Relaxed structures: Hf3ZrO8

One point defect at a time was put into Hf3ZrO8: O vacancy (site 1 of 6); Hf vacancy (site 1 of 2). The perfect cell has 24 atoms. Its lattice was held, and the atoms relaxed.

A neutral O vacancy (site 1 of 6) in Hf3ZrO8 (Amm2), 24-atom cell, relaxed in PBEsol (VASP):
23
Lattice="0 -7.1203 0 7.1223 0 0 -3.5612 3.5602 5.1422" pbc="T T T"
Zr 1.767 -3.56 0.029
Zr 5.355 -3.56 0.029
O 1.766 -5.346 1.042
O 5.357 -5.346 1.042
O 1.766 -1.775 1.042
O 5.357 -1.775 1.042
O 0 -3.56 1.532
O 0 0 1.514
O 3.561 0 1.536
O 3.561 -3.56 1.597
Hf 0 -5.323 2.582
Hf 0 -1.797 2.582
Hf 3.561 -1.756 2.559
Hf 3.561 1.756 2.559
O -1.803 -1.868 3.607
O 1.803 -1.868 3.607
O -1.803 1.868 3.607
O 1.803 1.868 3.607
O 0 -3.56 4.109
O 0 0 4.086
O 3.561 0 4.082
Hf -1.838 -3.56 5.104
Hf 1.838 -3.56 5.104

A neutral Hf vacancy (site 1 of 2) in Hf3ZrO8 (Amm2), 24-atom cell, relaxed in PBEsol (VASP):
{"group": "Imm2", "cell": {"a": 7.12, "b": 7.122, "c": 10.284}, "sites": [["Hf", "2b", 0, 0.5, 0.001], ["Hf", "8e", 0.2499, 0.2503, 0.7498], ["O", "4c", 0.2348, 0.5, 0.3641], ["O", "4c", 0.2351, 0.5, 0.6346], ["O", "4c", 0.2473, 0, 0.6216], ["O", "4c", 0.248, 0, 0.3766], ["O", "4d", 0, 0.2447, 0.377], ["O", "4d", 0, 0.245, 0.6245], ["O", "4d", 0, 0.2666, 0.8669], ["O", "4d", 0, 0.267, 0.1347], ["Zr", "2a", 0, 0, 0.5004], ["Zr", "2b", 0, 0.5, 0.5002]]}
